Relaxed structures: Ru

Shear strain was applied to pure Ru between [0001] and [1-100]. The strain is the decrease of the right angle between them, in hundredths of a radian. Only the atoms relaxed in the strained cells.

Ru (P63/mmc), +1.12% shear strain between [0001] and [1-100], relaxed in PBEsol:
{"group": "C2/m", "cell": {"a": 4.66, "b": 2.69, "c": 4.251, "beta": 90.64}, "sites": [["Ru", "4i", 0.1667, 0.5, 0.25]]}

Ru (P63/mmc), +2.25% shear strain between [0001] and [1-100], relaxed in PBEsol:
{"group": "C2/m", "cell": {"a": 4.66, "b": 2.69, "c": 4.251, "beta": 91.29}, "sites": [["Ru", "4i", 0.1668, 0.5, 0.25]]}

Ru (P63/mmc), +3.38% shear strain between [0001] and [1-100], relaxed in PBEsol:
{"group": "C2/m", "cell": {"a": 4.661, "b": 2.69, "c": 4.251, "beta": 91.94}, "sites": [["Ru", "4i", 0.167, 0.5, 0.25]]}
